Relaxed structures: Cu2ZnGeTe4

The Cu and Ge atoms of Cu2ZnGeTe4 were arranged in different patterns on the sites that they share. All patterns used one cell of 16 atoms with 6 of these sites, and the atoms and the lattice relaxed.

Cu2ZnGeTe4 (Aem2), relaxed in r2SCAN (VASP):
{"group": "Aem2", "cell": {"a": 8.521, "b": 8.614, "c": 11.956}, "sites": [["Cu", "4b", 0.5, 0, 0.4916], ["Cu", "4c", 0.2488, 0.25, 0.7497], ["Ge", "4a", 0, 0, 0.0089], ["Te", "4c", 0.0012, 0.25, 0.8711], ["Te", "4c", 0.4894, 0.25, 0.8753], ["Te", "8d", 0.2618, 0.007, 0.6269], ["Zn", "4c", 0.2668, 0.25, 0.2495]]}

Cu2ZnGeTe4 (Aem2), relaxed in PBEsol (VASP):
{"group": "Aem2", "cell": {"a": 8.474, "b": 8.525, "c": 11.881}, "sites": [["Cu", "4b", 0.5, 0, 0.4917], ["Cu", "4c", 0.2481, 0.25, 0.75], ["Ge", "4a", 0, 0, 0.0096], ["Te", "4c", 0.0006, 0.25, 0.8691], ["Te", "4c", 0.4881, 0.25, 0.8757], ["Te", "8d", 0.2654, 0.0077, 0.6272], ["Zn", "4c", 0.267, 0.25, 0.2495]]}

Cu2ZnGeTe4 (Ama2), relaxed in r2SCAN (VASP):
{"group": "Ama2", "cell": {"a": 8.513, "b": 8.562, "c": 12.06}, "sites": [["Cu", "4a", 0, 0, 0.009], ["Cu", "4b", 0.25, 0.2585, 0.7513], ["Ge", "4a", 0, 0, 0.4884], ["Te", "4b", 0.25, 0.0061, 0.6322], ["Te", "4b", 0.25, 0.4922, 0.623], ["Te", "8c", 0.0055, 0.2306, 0.873], ["Zn", "4b", 0.25, 0.2311, 0.2502]]}

Cu2ZnGeTe4 (Ama2), relaxed in PBEsol (VASP):
{"group": "Ama2", "cell": {"a": 8.425, "b": 8.503, "c": 11.984}, "sites": [["Cu", "4a", 0, 0, 0.0094], ["Cu", "4b", 0.25, 0.2577, 0.7514], ["Ge", "4a", 0, 0, 0.4877], ["Te", "4b", 0.25, 0.0061, 0.6337], ["Te", "4b", 0.25, 0.4911, 0.6232], ["Te", "8c", 0.0059, 0.2275, 0.8724], ["Zn", "4b", 0.25, 0.2321, 0.25]]}
